Relaxed structures: Ba3Pd4Au4

One point defect at a time was put into Ba3Pd4Au4: Pd vacancy; Au-on-Pd antisite; N interstitial. The perfect cell has 33 atoms. Its lattice was held, and the atoms relaxed.

Ba3Pd4Au4 (I-42m), relaxed in PBEsol:
{"group": "I-42m", "cell": {"a": 8.126, "c": 8.126}, "sites": [["Au", "8i", 0.1979, 0.1979, 0.1976], ["Ba", "2b", 0, 0, 0.5], ["Ba", "4c", 0, 0.5, 0], ["Pd", "8i", 0.1188, 0.1188, 0.8811]]}

A neutral Pd vacancy in Ba3Pd4Au4 (I-42m), 33-atom cell, relaxed in PBEsol:
32
Lattice="0 -8.1263 0 0 0 8.1263 -12.1894 4.0631 4.0631" pbc="T T T"
Ba -0.111 -3.799 0.166
Au -1.644 -1.211 1.751
Au -2.041 -5.84 2.286
Au -5.65 -2.681 2.321
Pd -4.7 -5.202 2.925
Pd -2.921 -3.183 2.991
Ba -4.13 -0.142 3.843
Ba -8.165 0.172 4.007
Ba -0.111 -7.96 4.328
Ba -8.224 -3.854 4.272
Pd -2.921 -5.135 4.943
Pd -4.969 -3.219 4.907
Pd -11.233 3.231 5.128
Au -5.65 -5.805 5.445
Au -2.485 -2.437 5.689
Au -11.243 -2.255 5.871
Au -6.622 -1.751 6.375
Au -9.733 1.635 6.532
Au -1.644 -6.375 6.915
Pd -9.205 -1.023 7.103
Pd -7.151 0.872 7.057
Pd -0.957 -0.906 7.221
Ba -4.098 -0.207 7.92
Ba -4.13 -4.283 7.984
Ba -8.165 -4.12 8.298
Ba -12.144 0.157 8.283
Pd -7.151 -1.069 8.999
Pd -9.033 0.965 9.091
Au -6.377 1.502 9.628
Au -9.733 -1.594 9.762
Au -10.489 2.54 10.666
Pd -11.233 -2.998 11.357

A neutral Au-on-Pd antisite in Ba3Pd4Au4 (I-42m), 33-atom cell, relaxed in PBEsol:
33
Lattice="0 -8.1263 0 0 0 8.1263 -12.1894 4.0631 4.0631" pbc="T T T"
Au -0.994 -7.141 0.986
Au -1.598 -1.69 1.58
Au -2.489 -5.646 2.481
Au -5.676 -2.439 2.461
Pd -5.045 -5.016 3.111
Pd -3.116 -3.084 3.117
Ba -0.003 -4.084 4.043
Ba -8.108 -4.073 4.054
Ba -8.111 0 4.069
Ba -4.071 0.013 4.071
Pd -3.116 -5.01 5.042
Pd -5.034 -3.086 5.04
Pd -11.227 3.099 5.036
Au -5.676 -5.665 5.687
Au -10.517 -2.467 5.659
Au -2.45 -2.451 5.675
Au -1.598 -6.546 6.437
Au -6.533 -1.604 6.523
Au -9.738 1.615 6.524
Pd -0.964 -0.967 7.16
Pd -9.1 -0.95 7.176
Pd -7.17 0.971 7.168
Ba -8.111 -4.058 8.127
Ba -4.071 -4.056 8.139
Ba -4.096 -0.019 8.107
Ba -12.147 4.005 8.125
Pd -7.17 -0.958 9.097
Pd -9.095 0.972 9.098
Au -9.738 -1.602 9.741
Au -6.516 1.611 9.738
Au -10.569 2.466 10.592
Pd -11.227 -3.09 11.225
Ba -12.147 -0.001 12.132

A neutral N interstitial in Ba3Pd4Au4 (I-42m), 33-atom cell, relaxed in PBEsol:
34
Lattice="0 -8.1263 0 0 0 8.1263 -12.1894 4.0631 4.0631" pbc="T T T"
Pd -1.01 -7.186 0.921
Au -1.716 -1.624 1.519
Au -2.504 -5.658 2.371
Au -5.652 -2.397 2.536
Pd -5.049 -5.012 3.111
Pd -3.084 -3.114 3.119
Ba -8.07 -4.044 4.114
Ba -3.953 -0.022 4.051
Ba -8.013 0.094 4.105
Pd -3.093 -5.077 4.998
Pd -11.279 3.032 5.03
Pd -4.996 -3.132 5.073
Au -10.587 -2.491 5.55
Au -5.635 -5.73 5.678
Au -2.401 -2.544 5.693
Au -1.565 -6.569 6.44
Au -6.473 -1.605 6.543
Au -9.771 1.571 6.529
Pd -0.931 -0.985 7.119
Pd -9.064 -0.999 7.222
Pd -7.188 0.962 7.165
N -10.441 -2.413 7.568
Ba -0.056 -4.073 8.132
Ba -4.179 -3.975 8.149
Ba -4.068 0.097 8.095
Ba -12.159 3.837 8.051
Ba -8.295 -3.997 8.206
Ba -12.116 -0.326 8.179
Pd -7.105 -0.944 9.109
Pd -9.093 0.962 9.09
Au -6.528 1.67 9.705
Au -9.586 -1.52 10.061
Au -10.51 2.434 10.64
Pd -11.208 -3.126 11.242
